Crystal record: Mn6NaZnN2 (P4/mmm)

Mn6NaZnN2 was derived from Mn6AgZnN2 (P4/mmm; itself made from Mn3AgN by substitution) by replacing Ag by Na.

VASP relaxed the cell in LDA, with PBE PAW potentials (N, Na_pv, Mn_pv, Zn), a 520 eV cutoff, Gaussian smearing of 0.1 eV. That geometry also served for all-electron PBEsol (FLEUR). A copy was also relaxed with the machine-learned potential SevenNet-0.

Computing times, on virtual CPUs of a shared server
Method | k-points | One run
LDA (VASP) | 9×9×5 | not given
PBEsol (FLEUR) | 9×9×5 | 16 min on 8 CPUs
SevenNet-0 | n/a | under 1 s on 1 CPU
One run is the wall time to compute the 10-atom cell from scratch, at fixed geometry with those k-points, plus any analysis of its bands, orbitals and charges, which differs between methods.

The density of states is a broadened average over interpolated bands, and can be 20% or more from the value at the Fermi level itself. The formation energy's elemental references include antiferromagnetic fcc Mn. The spins were started parallel, and another order may lie lower.

data_Mn6NaZnN2
_symmetry_space_group_name_H-M 'P4/mmm'
_symmetry_Int_Tables_number 123
_cell_length_a 3.728
_cell_length_b 3.728
_cell_length_c 7.615
_cell_angle_alpha 90
_cell_angle_beta 90
_cell_angle_gamma 90
loop_
_atom_site_label
_atom_site_fract_x
_atom_site_fract_y
_atom_site_fract_z
N1 0.5 0.5 0.2493
Mn1 0.5 0.5 0
Mn2 0 0.5 0.2749
Mn3 0.5 0.5 0.5
Zn1 0 0 0.5
Na1 0 0 0

Method | Formation energy (eV/atom) | Spin moment per atom (μB) | Volume per atom (Å³) | Density of states at E_F (states/eV per atom)
LDA | −0.118 | 0.86 | 10.58 | 0.98
SevenNet-0 | −0.068 | n/a | 12.43 | n/a
PBEsol | n/a | 0.96 | n/a | 0.82

It has no band gap in LDA, and the states at the Fermi level are mainly Mn d.

At 0 K, SevenNet-0 finds it unstable, with imaginary vibration at the zone centre (down to 40i cm⁻¹).